Crystal record: YScIn4Al2N8 (Fmm2)

This crystal was derived from ScIn2AlN4 (Pmmm; itself made from ScN by substitution) by rearranging the Sc and In atoms into a pattern of space group Pmm2, then replacing 50% of the Sc by Y in an ordered pattern.

PBE: plane-wave DFT, gave the structure
HSE06: hybrid DFT, at the PBE geometry
SevenNet-0: machine-learned potential, relaxed for itself

Computing times, on virtual CPUs of a shared Intel Xeon (Granite Rapids) server
Method | k-points | One run
PBE | 5×5×5 | 3.2 min on 1 CPU
r2SCAN | 5×5×5 | 74 s on 1 CPU
HSE06 | 3×3×3 | 5.6 min on 1 CPU
SevenNet-0 | n/a | under 1 s on 1 CPU
One run is the wall time to compute the 16-atom cell from scratch, at fixed geometry with those k-points, plus any analysis of its bands, orbitals and charges, which differs between methods.

A machine-learned potential finds that this structure, once disturbed, distorts and gains at least 12 meV per atom. The HSE06 k-mesh misses a band edge, which was reached by a step of 0.13 eV along the PBE bands.

data_YScIn4Al2N8
_symmetry_space_group_name_H-M 'Fmm2'
_symmetry_Int_Tables_number 42
_cell_length_a 6.453
_cell_length_b 9.229
_cell_length_c 12.936
_cell_angle_alpha 90
_cell_angle_beta 90
_cell_angle_gamma 90
loop_
_atom_site_label
_atom_site_fract_x
_atom_site_fract_y
_atom_site_fract_z
N1 0.2441 0 0.0016
N2 0 0.2433 0.1084
N3 0.2421 0 0.2503
N4 0 0.2498 0.3894
Al1 0.25 0.25 0.0009
In1 0.25 0.25 0.2504
Y1 0 0 0.6224
Sc1 0 0 0.1176
In2 0 0 0.8795
In3 0 0 0.3787

Band gap (eV): PBE gives 0.46, HSE06 gives 1.50
Formation energy (eV/atom): PBE gives −0.427, SevenNet-0 gives −0.528
Volume per atom (Å³): PBE gives 12.04, SevenNet-0 gives 12.14
Harmonic-mean electron mass (m_e): PBE gives 0.107

In PBE the gap is indirect; the valence edge is mainly N p; the conduction edge is mainly N s and In s. r2SCAN in a DFT program disagrees on the formation energy, giving −0.681 eV/atom.

At 0 K, PBE finds it unstable, with imaginary vibration at the zone centre (down to 223i cm⁻¹).